Relaxed structures: AlAs

One point defect at a time was put into AlAs: Al-on-As antisite; Al vacancy. The perfect cell has 32 atoms. Its lattice was held, and the atoms relaxed.

A neutral Al-on-As antisite in AlAs (F-43m), 32-atom cell, spin-polarized, relaxed in PBEsol (VASP):
{"group": "I-43m", "cell": {"a": 11.362}, "sites": [["Al", "2a", 0, 0, 0], ["Al", "8c", 0.13, 0.13, 0.13], ["Al", "24g", 0.1241, 0.1241, 0.6251], ["As", "6b", 0, 0, 0.5], ["As", "24g", 0.0005, 0.2518, 0.7482]]}

A neutral Al vacancy in AlAs (F-43m), 32-atom cell, spin-polarized, relaxed in PBEsol (VASP):
{"group": "I-43m", "cell": {"a": 11.362}, "sites": [["Al", "6b", 0, 0, 0.5], ["Al", "24g", 0.0009, 0.2466, 0.7534], ["As", "8c", 0.1163, 0.1163, 0.8837], ["As", "24g", 0.1254, 0.374, 0.626]]}
